Tetragonal CaLa4Y from first principles

The starting structure is a calculated one from the Alexandria database (agm005789697).

Structure relaxed by r2SCAN in our DFT code. Also run on that structure: the hybrid HSE06 (our DFT code). Relaxed separately: PBEsol (our DFT code) and the machine-learned potential PET-MAD-S 1.6.

Computing times, on virtual CPUs of a shared AMD EPYC server
Method | k-points | One run
r2SCAN (our DFT code) | 10×10×3 | 72 s on 1 CPU
r2SCAN (VASP) | 10×10×3 | not given
PBEsol (our DFT code) | 10×10×3 | 42 s on 1 CPU
r2SCAN+SOC (our DFT code) | 10×10×3 | 2.2 min on 2 CPUs
mBEEF (VASP) | 10×10×3 | not given
HSE06 (our DFT code) | 10×10×3 | 2 min on 8 CPUs
HSEsol (our DFT code) | 10×10×3 | 2.1 min on 8 CPUs
PET-MAD-S 1.6 | n/a | under 1 s on 1 CPU
One run is the wall time to compute the 6-atom cell from scratch, at fixed geometry with those k-points, plus any analysis of its bands, orbitals and charges, which differs between methods.

HSE06 tends to make a metal's bands too wide and its moments too large, so a GGA is often nearer to measurement. The density of states is a broadened average over interpolated bands, and can be 20% or more from the value at the Fermi level itself.

Tetragonal, P4/mmm (No. 123), with a = 3.775 Å, c = 15.798 Å
Ca 1a (0, 0, 0)
Y 1d (1/2, 1/2, 1/2)
La 2g (0, 0, 0.3407), 2h (1/2, 1/2, 0.1853)

At 0 K, PBEsol finds no imaginary vibration at the zone centre. In r2SCAN it is unstable against its elements.

Property | r2SCAN | HSE06 | PBEsol | PET-MAD-S 1.6
Formation energy (eV/atom) | 0.025 | n/a | 0.027 | 0.010
Volume per atom (Å³) | 37.52 | n/a | 34.60 | 36.83
Bulk modulus (GPa) | n/a | n/a | 27 | 23
Density of states at E_F (states/eV per atom) | 1.32 | 1.11 | 1.40 | n/a
Shear modulus (GPa) | n/a | n/a | 17 | 8
Debye temperature from elasticity (K) | n/a | n/a | 178 | 123
Highest phonon at Γ (cm⁻¹) | n/a | n/a | 135 | 131

It has no band gap in r2SCAN. It has none in HSE06 or HSEsol either.